Tetragonal Hf2NiPtGe2 from first principles

This crystal was modelled from ZrPtGe (F-43m; itself made from TiPtGe by substitution) by making a 3 + 3 superlattice of Pt and Ni (001) planes, then replacing Zr by Hf.

How was it computed?
Structure relaxed by PBEsol in our DFT code. Also run on that structure: the hybrid PBE0 (VASP). Relaxed separately: the machine-learned potential PET-OMat-S.

Computing times, on virtual CPUs of a shared Intel Xeon (Granite Rapids) server
Method | k-points | One run
PBEsol (our DFT code) | 5×5×1 | 2.8 min on 1 CPU
r2SCAN (our DFT code) | 5×5×1 | 74 s on 2 CPUs
PBE0 (VASP) | 3×3×1 | not given
PET-OMat-S | n/a | under 1 s on 1 CPU
One run is the wall time to compute the 18-atom cell from scratch, at fixed geometry with those k-points, plus any analysis of its bands, orbitals and charges, which differs between methods.

The properties listed below are for a state with no moment on Ni. Spin-orbit coupling is left out of the properties listed below, though the crystal holds Pt.

Where are the atoms?
data_Hf2NiPtGe2
_symmetry_space_group_name_H-M 'P-4m2'
_symmetry_Int_Tables_number 115
_cell_length_a 4.196
_cell_length_b 4.196
_cell_length_c 18.035
_cell_angle_alpha 90
_cell_angle_beta 90
_cell_angle_gamma 90
loop_
_atom_site_label
_atom_site_fract_x
_atom_site_fract_y
_atom_site_fract_z
Ge1 0.5 0 0.2378
Ge2 0 0.5 0.0787
Ge3 0 0.5 0.4123
Hf1 0 0.5 0.2359
Hf2 0.5 0 0.079
Hf3 0.5 0 0.4122
Ni1 0.5 0.5 0.158
Pt1 0.5 0.5 0.5
Ni2 0 0 0
Pt2 0 0 0.3247

What is known of its stability?
At 0 K, PET-OMat-S finds no imaginary vibration in a supercell of 72 atoms.

What does the calculation predict?
Property | PBEsol | PBE0 | PET-OMat-S
Band gap (eV) | 0.38 | 1.33 | n/a
Formation energy (eV/atom) | −0.867 | n/a | −0.837
Volume per atom (Å³) | 17.64 | n/a | 18.19
Bulk modulus (GPa) | n/a | n/a | 143

In PBEsol the gap is direct in this ordered cell; the valence edge is mainly Hf d; the conduction edge is mainly Ni d and Hf d.